Relaxed structures: InGaS2

In InGaS2, every In atom was replaced by Na, Cu, Au or Tl. Each began in the structure of InGaS2, and the atoms and the lattice relaxed within its symmetry.

NaGaS2 (P-6m2), unstable to distortion according to a learned potential, relaxed in PBE+D3(BJ) (VASP):
{"group": "P-6m2", "cell": {"a": 3.651, "c": 16.544}, "sites": [["Ga", "2g", 0, 0, 0.0744], ["Na", "2i", "2/3", "1/3", 0.3973], ["S", "2g", 0, 0, 0.3068], ["S", "2h", "1/3", "2/3", 0.1369]]}

AuGaS2 (P-6m2), unstable to distortion according to a learned potential, relaxed in PBE+D3(BJ) (VASP):
{"group": "P-6m2", "cell": {"a": 3.823, "c": 14.198}, "sites": [["Au", "2i", "2/3", "1/3", 0.3981], ["Ga", "2g", 0, 0, 0.0867], ["S", "2g", 0, 0, 0.3516], ["S", "2h", "1/3", "2/3", 0.1543]]}

TlGaS2 (P-6m2), relaxed in PBE+D3(BJ) (VASP):
{"group": "P-6m2", "cell": {"a": 3.78, "c": 15.783}, "sites": [["Ga", "2g", 0, 0, 0.0778], ["S", "2g", 0, 0, 0.3244], ["S", "2h", "1/3", "2/3", 0.1408], ["Tl", "2i", "2/3", "1/3", 0.4102]]}

NaGaS2 (P-6m2), held on the lattice of InGaS2, relaxed in PBE+D3(BJ) (VASP):
{"group": "P-6m2", "cell": {"a": 3.729, "c": 15.786}, "sites": [["Ga", "2g", 0, 0, 0.0782], ["Na", "2i", "2/3", "1/3", 0.3988], ["S", "2g", 0, 0, 0.31], ["S", "2h", "1/3", "2/3", 0.1401]]}
